Relaxed structures: Mn3N

The outermost plane of Mn on both faces of a (11-20) film of Mn3N was replaced by Fe, Ni or Re. The film has 24 atoms in its cell. They relaxed, at the in-plane lattice that an earlier step gave it.

A (11-20) film of Mn3N, about 8 Å thick, spin-polarized, relaxed in PBEsol (doubtful):
24
Lattice="6.3299 0 0 0 4.4239 0 0 0 19.3856" pbc="T T F"
N 3.165 2.072 6.422
Mn 1.88 0.735 6.54
Mn 4.449 0.735 6.54
Mn 0 2.445 6.566
Mn 1.95 2.922 7.745
Mn 4.38 2.922 7.745
N 3.165 4.368 7.718
Mn 0 0.077 7.862
Mn 1.931 0.718 9.059
Mn 4.399 0.718 9.059
Mn 0 2.228 9.059
N 3.165 2.177 9.054
Mn 0 0.016 10.326
Mn 1.931 2.93 10.327
Mn 4.399 2.93 10.327
N 3.165 4.389 10.332
Mn 0 2.289 11.523
Mn 1.95 0.71 11.641
Mn 4.38 0.71 11.641
N 3.165 2.156 11.668
Mn 0 0.234 12.819
Mn 1.88 2.947 12.846
Mn 4.449 2.947 12.846
N 3.165 4.284 12.964

A (11-20) film of Mn3N, about 8 Å thick, with Fe for the outermost Mn, spin-polarized, relaxed in PBEsol:
24
Lattice="6.3299 0 0 0 4.4239 0 0 0 19.5415" pbc="T T F"
N 3.165 2.144 6.518
Fe 1.923 0.78 6.665
Fe 4.406 0.78 6.665
Fe 0 2.224 6.737
Mn 1.953 2.952 7.811
Mn 4.377 2.952 7.811
N 3.165 4.396 7.822
Mn 0 0.003 7.93
Mn 1.927 0.736 9.143
Mn 4.403 0.736 9.143
Mn 0 2.209 9.138
N 3.165 2.209 9.124
Mn 1.927 2.948 10.398
Mn 4.403 2.948 10.398
Mn 0 4.421 10.404
N 3.165 4.421 10.418
Mn 0 2.215 11.611
Mn 1.953 0.74 11.73
Mn 4.377 0.74 11.73
N 3.165 2.184 11.72
Fe 0 0.012 12.804
Fe 1.923 2.992 12.876
Fe 4.406 2.992 12.876
N 3.165 4.356 13.024

A (11-20) film of Mn3N, about 8 Å thick, with Ni for the outermost Mn, spin-polarized, relaxed in PBEsol (doubtful):
24
Lattice="6.3299 0 0 0 4.4239 0 0 0 19.5415" pbc="T T F"
N 3.165 2.186 6.521
Ni 1.949 0.803 6.675
Ni 4.381 0.803 6.675
Ni 0 2.164 6.799
Mn 1.962 2.965 7.801
Mn 4.368 2.965 7.801
N 3.165 4.389 7.841
Mn 0 4.368 7.929
Mn 0 2.227 9.145
N 3.165 2.206 9.117
Mn 1.925 0.733 9.154
Mn 4.405 0.733 9.154
Mn 0 0.015 10.397
Mn 1.925 2.945 10.388
Mn 4.405 2.945 10.388
N 3.165 4.418 10.425
Mn 0 2.157 11.612
Mn 1.962 0.753 11.74
Mn 4.368 0.753 11.74
N 3.165 2.177 11.701
Ni 0 4.376 12.743
Ni 1.949 3.015 12.866
Ni 4.381 3.015 12.866
N 3.165 4.398 13.021

A (11-20) film of Mn3N, about 8 Å thick, with Re for the outermost Mn, relaxed in PBEsol:
24
Lattice="6.3299 0 0 0 4.4239 0 0 0 19.5415" pbc="T T F"
N 3.165 2.035 6.394
Re 1.702 0.677 6.492
Re 4.628 0.677 6.492
Re 0 2.63 6.489
Mn 1.944 2.928 7.796
Mn 4.386 2.928 7.796
N 3.165 4.379 7.802
Mn 0 0.018 8.095
Mn 1.942 0.72 9.138
Mn 4.388 0.72 9.138
Mn 0 2.226 9.088
N 3.165 2.182 9.114
Mn 1.942 2.932 10.404
Mn 4.388 2.932 10.404
N 3.165 4.394 10.428
Mn 0 0.014 10.453
Mn 0 2.23 11.446
Mn 1.944 0.716 11.745
Mn 4.386 0.716 11.745
N 3.165 2.167 11.739
Re 1.702 2.889 13.05
Re 4.628 2.889 13.05
Re 0 0.418 13.053
N 3.165 4.247 13.147

A (11-20) film of Mn3N, about 8 Å thick, with Re for the outermost Mn, relaxed in r2SCAN:
24
Lattice="6.3299 0 0 0 4.4239 0 0 0 19.5415" pbc="T T F"
N 3.165 2.028 6.349
Re 1.69 0.676 6.471
Re 4.64 0.676 6.471
Re 0 2.65 6.463
Mn 1.937 2.928 7.776
Mn 4.392 2.928 7.776
N 3.165 4.377 7.787
Mn 0 0.022 8.094
Mn 1.939 0.715 9.136
Mn 4.391 0.715 9.136
Mn 0 2.228 9.077
N 3.165 2.179 9.102
Mn 1.939 2.927 10.405
Mn 4.391 2.927 10.405
N 3.165 4.39 10.439
Mn 0 0.016 10.464
Mn 0 2.234 11.448
Mn 1.937 0.716 11.766
Mn 4.392 0.716 11.766
N 3.165 2.165 11.754
Re 0 0.438 13.079
Re 1.69 2.888 13.071
Re 4.64 2.888 13.071
N 3.165 4.24 13.193
